Sr4Cu4AsPBi2 (P-6m2)

Sr4Cu4AsPBi2 was derived from Sr2Ag2PBi (P3m1) by making a 1 + 1 superlattice of P and As (0001) planes, then replacing Ag by Cu.

We optimised the atoms and lattice with plane-wave r2SCAN in VASP, keeping the symmetry. We then ran the hybrid M05-2X (VASP) on the result. For comparison we relaxed it with PBEsol (GPAW) and the machine-learned potential PET-MAD-S 1.6.

Computing times, on virtual CPUs of a shared AMD EPYC server
Method | k-points | One run
r2SCAN (VASP) | 7×7×2 | not given
r2SCAN (GPAW) | 7×7×2 | 20 min on 8 CPUs
PBEsol (GPAW) | 7×7×2 | 6.1 min on 6 CPUs
TASK (GPAW) | 7×7×2 | 6.4 min on 6 CPUs
M05-2X (VASP) | 4×4×1 | not given
PET-MAD-S 1.6 | n/a | under 1 s on 1 CPU
One run is the wall time to compute the 12-atom cell from scratch, at fixed geometry with those k-points, plus any analysis of its bands, orbitals and charges, which differs between methods.

Spin-orbit coupling is left out of the properties listed below, though the crystal holds Bi. The formation energy's elemental references include orthorhombic P. M05-2X is a global hybrid meta-GGA of the Minnesota family, with many parameters that were fitted to molecules. M05-2X typically makes a semiconductor's gap 2.1 eV too wide.

data_Sr4Cu4AsPBi2
_symmetry_space_group_name_H-M 'P-6m2'
_symmetry_Int_Tables_number 187
_cell_length_a 4.435
_cell_length_b 4.435
_cell_length_c 17.441
_cell_angle_alpha 90
_cell_angle_beta 90
_cell_angle_gamma 120
loop_
_atom_site_label
_atom_site_fract_x
_atom_site_fract_y
_atom_site_fract_z
As1 0.3333 0.6667 0
P1 0.3333 0.6667 0.5
Sr1 0 0 0.1195
Sr2 0 0 0.3842
Cu1 0.6667 0.3333 0
Cu2 0.6667 0.3333 0.5
Cu3 0.3333 0.6667 0.2515
Bi1 0.6667 0.3333 0.2518

Band gap (eV): r2SCAN gives 0.00, PBEsol gives 0.00, M05-2X gives 2.53
Formation energy (eV/atom): r2SCAN gives −0.737, PBEsol gives −0.630, PET-MAD-S 1.6 gives −0.754
Volume per atom (Å³): r2SCAN gives 24.75, PBEsol gives 24.04, PET-MAD-S 1.6 gives 24.62
Bulk modulus (GPa): PET-MAD-S 1.6 gives 54

It has no band gap in r2SCAN.

At 0 K, PET-MAD-S 1.6 finds no imaginary vibration in a supercell of 48 atoms.